LuSbPNF2 (Pmm2)

This crystal was built from YTaN2F2 (P-4m2; itself made from ZrO2 by substitution) by replacing Y by Lu, then replacing Ta by Sb, then making a 1 + 1 superlattice of N and P (100) planes (on the ordered crystal's own axes).

We optimised the atoms and lattice with plane-wave PBE in VASP, keeping the symmetry. For comparison we relaxed it with the machine-learned potential PET-MAD-S 1.6.

Computing times, on virtual CPUs of a shared server
Method | k-points | One run
PBE (VASP) | 9×9×6 | 2.6 min on 4 CPUs
PET-MAD-S 1.6 | n/a | under 1 s on 1 CPU
One run is the wall time to compute the 6-atom cell from scratch, at fixed geometry with those k-points, plus any analysis of its bands, orbitals and charges, which differs between methods.

A machine-learned potential finds that this structure, once disturbed, distorts and gains at least 18 meV per atom. The density of states is a broadened average over interpolated bands, and can be 20% or more from the value at the Fermi level itself. The orbitals' densities at the program's own Fermi level add up to more than the PBE density of states. Two such values in three are over 10% too low, and some by half. The formation energy's elemental references include orthorhombic P. PBE (VASP): With the Lu_3 pseudopotential, Lu's bonds to O and F come out up to about 1% shorter than in all-electron runs with the same functional, and volumes up to 4% smaller.

{"space_group": "Pmm2 (No. 25)", "abc_angstrom": [3.749, 3.9, 6.848], "angles": [90, 90, 90], "sites": [["P", "1b", 0, 0.5, 0.1793], ["N", "1c", 0.5, 0, 0.7917], ["F", "1b", 0, 0.5, 0.6513], ["F", "1c", 0.5, 0, 0.4021], ["Lu", "1d", 0.5, 0.5, 0.5268], ["Sb", "1a", 0, 0, 0.9487]]}

Property | Method and value
Formation energy (eV/atom) | PET-MAD-S 1.6 gives −1.753
Volume per atom (Å³) | PBE gives 16.69, PET-MAD-S 1.6 gives 16.10
Density of states within 0.4 eV of E_F (states/eV per atom) | PBE gives 0.22

It has no band gap in PBE.

At 0 K, PET-MAD-S 1.6 finds it unstable against strain.